Relaxed structures: AlN

One point defect at a time was put into strained AlN: N vacancy; Al vacancy; Al interstitial. The perfect cell has 36 atoms. Its lattice was held, and the atoms relaxed.

A neutral N vacancy in AlN (P63mc), under -1.5% of biaxial strain in the (0001) plane, 36-atom cell, spin-polarized, relaxed in PBE (VASP):
{"group": "R3m", "cell": {"a": 9.245, "c": 15.171}, "sites": [["Al", "3a", 0, 0, 0.0561], ["Al", "3a", 0, 0, 0.3892], ["Al", "3a", 0, 0, 0.7265], ["Al", "9b", 0.2134, 0.1067, 0.5523], ["Al", "9b", 0.2215, 0.443, 0.5563], ["Al", "9b", 0.2218, 0.1109, 0.2222], ["Al", "18c", 0.0004, 0.332, 0.7215], ["N", "3a", 0, 0, 0.2626], ["N", "3a", 0, 0, 0.93], ["N", "9b", 0.221, 0.442, 0.093], ["N", "9b", 0.2214, 0.4429, 0.4314], ["N", "9b", 0.222, 0.4439, 0.7631], ["N", "18c", 0.004, 0.3365, 0.2625]]}

A neutral Al vacancy in AlN (P63mc), under -1.5% of biaxial strain in the (0001) plane, 36-atom cell, spin-polarized, relaxed in PBE (VASP):
{"group": "R3m", "cell": {"a": 9.245, "c": 15.171}, "sites": [["Al", "3a", 0, 0, 0.0559], ["Al", "3a", 0, 0, 0.39], ["Al", "9b", 0.2202, 0.4404, 0.2219], ["Al", "9b", 0.2206, 0.1103, 0.8891], ["Al", "9b", 0.2221, 0.111, 0.2224], ["Al", "18c", 0.0031, 0.3344, 0.7208], ["N", "3a", 0, 0, 0.2635], ["N", "3a", 0, 0, 0.5804], ["N", "3a", 0, 0, 0.9303], ["N", "9b", 0.2129, 0.4259, 0.433], ["N", "9b", 0.2211, 0.4423, 0.0954], ["N", "9b", 0.2212, 0.1106, 0.0966], ["N", "18c", 0.0003, 0.3342, 0.5963]]}

A neutral Al interstitial in AlN (P63mc), under -1.5% of biaxial strain in the (0001) plane, 36-atom cell, spin-polarized, relaxed in PBE (VASP) (doubtful: the result may have an error that comes from the set-up or the analysis):
37
Lattice="-4.6225 2.6688 -5.0568 -4.6225 -2.6688 5.0568 0 5.3376 5.0568" pbc="T T T"
N -4.581 4.486 -3.254
N -6.081 1.768 -3.181
N -3.081 1.768 -3.181
N -6.259 3.598 -0.941
N -2.902 3.598 -0.941
N -4.581 6.33 -0.825
N -7.656 0.898 -0.667
N -4.581 0.897 -0.69
N -1.506 0.898 -0.667
Al -4.581 4.48 -0.513
Al -6.09 1.854 -0.237
Al -3.072 1.854 -0.237
Al -4.581 3.116 1.295
N -4.581 -0.865 1.85
N -6.049 1.909 1.806
N -3.112 1.909 1.806
N -7.63 4.452 1.891
N -1.531 4.452 1.891
Al -7.616 0.911 2.298
Al -1.546 0.911 2.298
Al -4.581 0.844 2.547
Al -4.581 6.115 2.465
N -4.581 4.243 2.731
Al -6.335 3.552 2.833
Al -2.827 3.552 2.833
N -4.581 0.943 4.436
N -6.231 3.532 4.648
N -2.93 3.532 4.648
Al -4.581 4.435 4.875
Al -4.581 -0.863 4.954
Al -6.183 1.751 5.066
Al -2.978 1.751 5.066
Al -7.742 4.457 5.068
Al -1.419 4.457 5.068
Al -4.581 0.949 7.44
Al -6.121 3.581 7.504
Al -3.041 3.581 7.504
